Relaxed structures: SrLaGaO4

Biaxial strain was applied to SrLaGaO4 in the (110) plane. Positive strain is tensile. The atoms and the rest of the lattice relaxed, so that the only stress is the imposed one.

SrLaGaO4 (I4mm), relaxed in PBE+D3 (VASP):
{"group": "I4mm", "cell": {"a": 3.869, "c": 12.563}, "sites": [["Ga", "2a", 0, 0, 0.006], ["La", "2a", 0, 0, 0.3582], ["O", "2a", 0, 0, 0.1701], ["O", "2a", 0, 0, 0.8343], ["O", "4b", 0, 0.5, 0.4944], ["Sr", "2a", 0, 0, 0.6426]]}

SrLaGaO4 (I4mm), relaxed in vdW-DF-cx (SIESTA):
{"group": "I4mm", "cell": {"a": 3.855, "c": 12.589}, "sites": [["Ga", "2a", 0, 0, 0.0069], ["La", "2a", 0, 0, 0.3584], ["O", "2a", 0, 0, 0.1696], ["O", "2a", 0, 0, 0.8344], ["O", "4b", 0, 0.5, 0.4943], ["Sr", "2a", 0, 0, 0.642]]}

SrLaGaO4 (I4mm), -1.5% biaxial strain in the (110) plane, relaxed in PBEsol (Quantum ESPRESSO):
{"group": "Fmm2", "cell": {"a": 5.35, "b": 5.502, "c": 12.293}, "sites": [["Ga", "4a", 0, 0, 0.9943], ["La", "4a", 0, 0, 0.6416], ["O", "4a", 0, 0, 0.1655], ["O", "4a", 0, 0, 0.8305], ["O", "8b", 0.25, 0.25, 0.0049], ["Sr", "4a", 0, 0, 0.3584]]}

SrLaGaO4 (I4mm), -1.5% biaxial strain in the (110) plane, relaxed in PBE+D3 (VASP):
{"group": "Fmm2", "cell": {"a": 5.389, "b": 5.541, "c": 12.379}, "sites": [["Ga", "4a", 0, 0, 0.9947], ["La", "4a", 0, 0, 0.6418], ["O", "4a", 0, 0, 0.1656], ["O", "4a", 0, 0, 0.8297], ["O", "8b", 0.25, 0.25, 0.0051], ["Sr", "4a", 0, 0, 0.3579]]}

SrLaGaO4 (I4mm), -1.5% biaxial strain in the (110) plane, relaxed in vdW-DF-cx (SIESTA):
{"group": "Fmm2", "cell": {"a": 5.37, "b": 5.516, "c": 12.398}, "sites": [["Ga", "4a", 0, 0, 0.9937], ["La", "4a", 0, 0, 0.6418], ["O", "4a", 0, 0, 0.1655], ["O", "4a", 0, 0, 0.8302], ["O", "8b", 0.25, 0.25, 0.0051], ["Sr", "4a", 0, 0, 0.3585]]}

SrLaGaO4 (I4mm), -0.75% biaxial strain in the (110) plane, relaxed in PBEsol (Quantum ESPRESSO):
{"group": "Fmm2", "cell": {"a": 5.391, "b": 5.466, "c": 12.387}, "sites": [["Ga", "4a", 0, 0, 0.9939], ["La", "4a", 0, 0, 0.6416], ["O", "4a", 0, 0, 0.1655], ["O", "4a", 0, 0, 0.8305], ["O", "8b", 0.25, 0.25, 0.0051], ["Sr", "4a", 0, 0, 0.3581]]}

SrLaGaO4 (I4mm), -0.75% biaxial strain in the (110) plane, relaxed in PBE+D3 (VASP):
{"group": "Fmm2", "cell": {"a": 5.43, "b": 5.506, "c": 12.473}, "sites": [["Ga", "4a", 0, 0, 0.9944], ["La", "4a", 0, 0, 0.6418], ["O", "4a", 0, 0, 0.1657], ["O", "4a", 0, 0, 0.8298], ["O", "8b", 0.25, 0.25, 0.0054], ["Sr", "4a", 0, 0, 0.3576]]}

SrLaGaO4 (I4mm), -0.75% biaxial strain in the (110) plane, relaxed in vdW-DF-cx (SIESTA):
{"group": "Fmm2", "cell": {"a": 5.411, "b": 5.484, "c": 12.493}, "sites": [["Ga", "4a", 0, 0, 0.9934], ["La", "4a", 0, 0, 0.6417], ["O", "4a", 0, 0, 0.1655], ["O", "4a", 0, 0, 0.8303], ["O", "8b", 0.25, 0.25, 0.0054], ["Sr", "4a", 0, 0, 0.3583]]}

SrLaGaO4 (I4mm), +0.75% biaxial strain in the (110) plane, relaxed in PBEsol (Quantum ESPRESSO):
{"group": "Fmm2", "cell": {"a": 5.398, "b": 5.472, "c": 12.574}, "sites": [["Ga", "4a", 0, 0, 0.0069], ["La", "4a", 0, 0, 0.3586], ["O", "4a", 0, 0, 0.1692], ["O", "4a", 0, 0, 0.8343], ["O", "8b", 0.25, 0.25, 0.4943], ["Sr", "4a", 0, 0, 0.6423]]}

SrLaGaO4 (I4mm), +0.75% biaxial strain in the (110) plane, relaxed in PBE+D3 (VASP):
{"group": "Fmm2", "cell": {"a": 5.439, "b": 5.512, "c": 12.661}, "sites": [["Ga", "4a", 0, 0, 0.0064], ["La", "4a", 0, 0, 0.3583], ["O", "4a", 0, 0, 0.17], ["O", "4a", 0, 0, 0.8342], ["O", "8b", 0.25, 0.25, 0.4941], ["Sr", "4a", 0, 0, 0.6429]]}

SrLaGaO4 (I4mm), +0.75% biaxial strain in the (110) plane, relaxed in vdW-DF-cx (SIESTA):
{"group": "Fmm2", "cell": {"a": 5.421, "b": 5.493, "c": 12.682}, "sites": [["Ga", "4a", 0, 0, 0.0074], ["La", "4a", 0, 0, 0.3585], ["O", "4a", 0, 0, 0.1695], ["O", "4a", 0, 0, 0.8343], ["O", "8b", 0.25, 0.25, 0.494], ["Sr", "4a", 0, 0, 0.6422]]}

SrLaGaO4 (I4mm), +1.5% biaxial strain in the (110) plane, relaxed in PBE+D3 (VASP):
{"group": "Fmm2", "cell": {"a": 5.408, "b": 5.553, "c": 12.756}, "sites": [["Ga", "4a", 0, 0, 0.0069], ["La", "4a", 0, 0, 0.3585], ["O", "4a", 0, 0, 0.1698], ["O", "4a", 0, 0, 0.8341], ["O", "8b", 0.25, 0.25, 0.4938], ["Sr", "4a", 0, 0, 0.6432]]}

SrLaGaO4 (I4mm), +1.5% biaxial strain in the (110) plane, relaxed in vdW-DF-cx (SIESTA):
{"group": "Fmm2", "cell": {"a": 5.392, "b": 5.534, "c": 12.776}, "sites": [["Ga", "4a", 0, 0, 0.0078], ["La", "4a", 0, 0, 0.3587], ["O", "4a", 0, 0, 0.1693], ["O", "4a", 0, 0, 0.8343], ["O", "8b", 0.25, 0.25, 0.4937], ["Sr", "4a", 0, 0, 0.6425]]}

SrLaGaO4 (I4mm), +1.5% biaxial strain in the (110) plane, other dimensions held, relaxed in PBE+D3 (VASP):
{"group": "Fmm2", "cell": {"a": 5.471, "b": 5.553, "c": 12.756}, "sites": [["Ga", "4a", 0, 0, 0.0063], ["La", "4a", 0, 0, 0.3587], ["O", "4a", 0, 0, 0.1698], ["O", "4a", 0, 0, 0.8345], ["O", "8b", 0.25, 0.25, 0.4938], ["Sr", "4a", 0, 0, 0.6431]]}

SrLaGaO4 (I4mm), +1.5% biaxial strain in the (110) plane, other dimensions held, relaxed in vdW-DF-cx (SIESTA):
{"group": "Fmm2", "cell": {"a": 5.452, "b": 5.534, "c": 12.776}, "sites": [["Ga", "4a", 0, 0, 0.0073], ["La", "4a", 0, 0, 0.3589], ["O", "4a", 0, 0, 0.1693], ["O", "4a", 0, 0, 0.8346], ["O", "8b", 0.25, 0.25, 0.4937], ["Sr", "4a", 0, 0, 0.6424]]}
